Relaxed structures: BaAuZnIn

In BaAuZnIn, every Au atom was replaced by Cu, Pd or Ag. Each began in the structure of BaAuZnIn, and the atoms and the lattice relaxed within its symmetry.

BaAuZnIn (R3m), relaxed in HSE12s (our DFT code):
{"group": "R3m", "cell": {"a": 4.654, "c": 18.28}, "sites": [["Au", "3a", 0, 0, 0.802], ["Ba", "3a", 0, 0, 0.9982], ["In", "3a", 0, 0, 0.1959], ["Zn", "3a", 0, 0, 0.4697]]}

BaAuZnIn (R3m), relaxed in optB88-vdW (SIESTA):
{"group": "R3m", "cell": {"a": 4.647, "c": 17.94}, "sites": [["Au", "3a", 0, 0, 0.7959], ["Ba", "3a", 0, 0, 0.0001], ["In", "3a", 0, 0, 0.2031], ["Zn", "3a", 0, 0, 0.4668]]}

BaCuZnIn (R3m), relaxed in r2SCAN (our DFT code):
{"group": "R3m", "cell": {"a": 4.45, "c": 18.321}, "sites": [["Ba", "3a", 0, 0, 0.0024], ["Cu", "3a", 0, 0, 0.194], ["In", "3a", 0, 0, 0.8078], ["Zn", "3a", 0, 0, 0.53]]}

BaCuZnIn (R3m), relaxed in HSE06 (our DFT code):
{"group": "R3m", "cell": {"a": 4.533, "c": 18.266}, "sites": [["Ba", "3a", 0, 0, 0.0042], ["Cu", "3a", 0, 0, 0.1936], ["In", "3a", 0, 0, 0.8091], ["Zn", "3a", 0, 0, 0.5274]]}

BaPdZnIn (R3m), relaxed in PBEsol (our DFT code):
{"group": "R3m", "cell": {"a": 4.493, "c": 17.787}, "sites": [["Ba", "3a", 0, 0, 0.0012], ["In", "3a", 0, 0, 0.1949], ["Pd", "3a", 0, 0, 0.8005], ["Zn", "3a", 0, 0, 0.4692]]}

BaPdZnIn (R3m), relaxed in HSE06 (our DFT code):
{"group": "R3m", "cell": {"a": 4.587, "c": 18.032}, "sites": [["Ba", "3a", 0, 0, 0.9989], ["In", "3a", 0, 0, 0.1927], ["Pd", "3a", 0, 0, 0.8022], ["Zn", "3a", 0, 0, 0.4721]]}

BaAgZnIn (R3m), relaxed in PBEsol (our DFT code):
{"group": "R3m", "cell": {"a": 4.596, "c": 17.891}, "sites": [["Ag", "3a", 0, 0, 0.8003], ["Ba", "3a", 0, 0, 0.9971], ["In", "3a", 0, 0, 0.1961], ["Zn", "3a", 0, 0, 0.4723]]}

BaAgZnIn (R3m), relaxed in HSE12s (our DFT code):
{"group": "R3m", "cell": {"a": 4.717, "c": 18.297}, "sites": [["Ag", "3a", 0, 0, 0.801], ["Ba", "3a", 0, 0, 0.9949], ["In", "3a", 0, 0, 0.1937], ["Zn", "3a", 0, 0, 0.4762]]}

BaAgZnIn (R3m), relaxed in HSE06 (our DFT code):
{"group": "R3m", "cell": {"a": 4.702, "c": 18.269}, "sites": [["Ag", "3a", 0, 0, 0.8012], ["Ba", "3a", 0, 0, 0.9955], ["In", "3a", 0, 0, 0.194], ["Zn", "3a", 0, 0, 0.4752]]}

BaAgZnIn (R3m), relaxed in optB88-vdW (SIESTA):
{"group": "R3m", "cell": {"a": 4.686, "c": 17.896}, "sites": [["Ag", "3a", 0, 0, 0.7972], ["Ba", "3a", 0, 0, 0.9983], ["In", "3a", 0, 0, 0.2014], ["Zn", "3a", 0, 0, 0.4689]]}

BaPdZnIn (R3m), held on the lattice of BaAuZnIn, relaxed in r2SCAN (our DFT code):
{"group": "R3m", "cell": {"a": 4.598, "c": 18.235}, "sites": [["Ba", "3a", 0, 0, 0.0001], ["In", "3a", 0, 0, 0.8078], ["Pd", "3a", 0, 0, 0.1973], ["Zn", "3a", 0, 0, 0.5289]]}

BaPdZnIn (R3m), held on the lattice of BaAuZnIn, relaxed in PBEsol (our DFT code):
{"group": "R3m", "cell": {"a": 4.56, "c": 17.892}, "sites": [["Ba", "3a", 0, 0, 0.0004], ["In", "3a", 0, 0, 0.1932], ["Pd", "3a", 0, 0, 0.8026], ["Zn", "3a", 0, 0, 0.4696]]}

BaPdZnIn (R3m), held on the lattice of BaAuZnIn, relaxed in HSE06 (our DFT code):
{"group": "R3m", "cell": {"a": 4.645, "c": 18.252}, "sites": [["Ba", "3a", 0, 0, 0.9983], ["In", "3a", 0, 0, 0.1911], ["Pd", "3a", 0, 0, 0.8039], ["Zn", "3a", 0, 0, 0.4725]]}
